Relaxed structures: In12GaSn3

One point defect at a time was put into In12GaSn3: In vacancy (site 1 of 5); In vacancy (site 3 of 5); In vacancy (site 5 of 5). The perfect cell has 32 atoms. Its lattice was held, and the atoms relaxed.

A neutral In vacancy (site 1 of 5) in In12GaSn3 (P4/mmm), 32-atom cell, relaxed in r2SCAN:
{"group": "I4/mmm", "cell": {"a": 6.899, "c": 34.895}, "sites": [["Ga", "4c", 0, 0.5, 0], ["In", "2b", 0, 0, 0.5], ["In", "4e", 0, 0, 0.1243], ["In", "4e", 0, 0, 0.2466], ["In", "4e", 0, 0, 0.3841], ["In", "16m", 0.2354, 0.2354, 0.0546], ["In", "16m", 0.2423, 0.2423, 0.3144], ["Sn", "4d", 0, 0.5, 0.25], ["Sn", "8g", 0, 0.5, 0.1216]]}

A neutral In vacancy (site 1 of 5) in In12GaSn3 (P4/mmm), 32-atom cell, relaxed in PBEsol:
{"group": "I4/mmm", "cell": {"a": 6.968, "c": 33.331}, "sites": [["Ga", "4c", 0, 0.5, 0], ["In", "2b", 0, 0, 0.5], ["In", "4e", 0, 0, 0.1248], ["In", "4e", 0, 0, 0.2465], ["In", "4e", 0, 0, 0.3843], ["In", "16m", 0.2346, 0.2346, 0.0545], ["In", "16m", 0.2422, 0.2422, 0.3144], ["Sn", "4d", 0, 0.5, 0.25], ["Sn", "8g", 0, 0.5, 0.121]]}

A neutral In vacancy (site 3 of 5) in In12GaSn3 (P4/mmm), 32-atom cell, relaxed in r2SCAN:
{"group": "I4mm", "cell": {"a": 6.899, "c": 34.895}, "sites": [["Ga", "4b", 0, 0.5, 0.0003], ["In", "2a", 0, 0, 0.2507], ["In", "2a", 0, 0, 0.3733], ["In", "2a", 0, 0, 0.5051], ["In", "2a", 0, 0, 0.6248], ["In", "2a", 0, 0, 0.7437], ["In", "2a", 0, 0, 0.8789], ["In", "2a", 0, 0, 0.9992], ["In", "8c", 0.2381, 0.2381, 0.1835], ["In", "8c", 0.2425, 0.2425, 0.0617], ["In", "8c", 0.2431, 0.2431, 0.4418], ["In", "8c", 0.2432, 0.2432, 0.8128], ["Sn", "4b", 0, 0.5, 0.1216], ["Sn", "4b", 0, 0.5, 0.2501], ["Sn", "4b", 0, 0.5, 0.3786]]}

A neutral In vacancy (site 3 of 5) in In12GaSn3 (P4/mmm), 32-atom cell, relaxed in PBEsol:
{"group": "I4mm", "cell": {"a": 6.968, "c": 33.331}, "sites": [["Ga", "4b", 0, 0.5, 0.0003], ["In", "2a", 0, 0, 0.2511], ["In", "2a", 0, 0, 0.3735], ["In", "2a", 0, 0, 0.5048], ["In", "2a", 0, 0, 0.6246], ["In", "2a", 0, 0, 0.7443], ["In", "2a", 0, 0, 0.8788], ["In", "2a", 0, 0, 0.9993], ["In", "8c", 0.2385, 0.2385, 0.1838], ["In", "8c", 0.2426, 0.2426, 0.0615], ["In", "8c", 0.2439, 0.2439, 0.8127], ["In", "8c", 0.2443, 0.2443, 0.4417], ["Sn", "4b", 0, 0.5, 0.1215], ["Sn", "4b", 0, 0.5, 0.2499], ["Sn", "4b", 0, 0.5, 0.3788]]}

A neutral In vacancy (site 5 of 5) in In12GaSn3 (P4/mmm), 32-atom cell, relaxed in r2SCAN:
31
Lattice="-4.8784 4.8784 0 -4.8784 -4.8784 0 0 4.8784 17.4474" pbc="T T T"
In -4.878 0.308 0.039
Ga -7.192 2.439 0.023
Ga -2.565 2.439 0.023
In -4.878 4.57 0.039
In -4.878 -2.439 1.838
In -7.318 0 2.101
In -2.439 0 2.101
In -4.878 2.439 2.456
Sn -7.382 2.439 4.326
Sn -2.375 2.439 4.326
In -4.878 -0.25 4.432
In -4.878 5.128 4.432
In -7.318 0 6.501
In -2.439 0 6.501
In -4.878 2.439 6.497
In -4.878 -0.231 8.583
Sn -7.381 2.439 8.649
Sn -2.376 2.439 8.649
In -4.878 5.11 8.583
In -4.878 2.439 10.583
In -7.318 4.878 10.905
In -2.439 4.878 10.905
In -4.878 7.318 11.093
In -4.878 0.21 13.093
In -4.878 4.669 13.093
Sn -7.234 2.439 13.198
Sn -2.523 2.439 13.198
In -4.878 7.318 15.097
In -7.318 4.878 15.393
In -2.439 4.878 15.393
In -4.878 2.439 15.704

A neutral In vacancy (site 5 of 5) in In12GaSn3 (P4/mmm), 32-atom cell, relaxed in PBEsol:
31
Lattice="-4.9272 4.9272 0 -4.9272 -4.9272 0 0 4.9272 16.6653" pbc="T T T"
In -4.927 0.212 0.028
Ga -7.257 2.464 0.016
Ga -2.597 2.464 0.016
In -4.927 4.715 0.028
In -4.927 -2.464 1.825
In -7.391 0 2
In -2.464 0 2
In -4.927 2.464 2.285
Sn -7.469 2.464 4.139
Sn -2.385 2.464 4.139
In -4.927 -0.185 4.24
In -4.927 5.112 4.24
In -7.391 0 6.214
In -2.464 0 6.214
In -4.927 2.464 6.212
In -4.927 -0.181 8.203
In -4.927 5.108 8.203
Sn -7.455 2.464 8.257
Sn -2.399 2.464 8.257
In -4.927 2.464 10.174
In -7.391 4.927 10.421
In -2.464 4.927 10.421
In -4.927 7.391 10.543
In -4.927 0.129 12.51
In -4.927 4.798 12.51
Sn -7.286 2.464 12.607
Sn -2.568 2.464 12.607
In -4.927 7.391 14.458
In -7.391 4.927 14.702
In -2.464 4.927 14.702
In -4.927 2.464 14.921
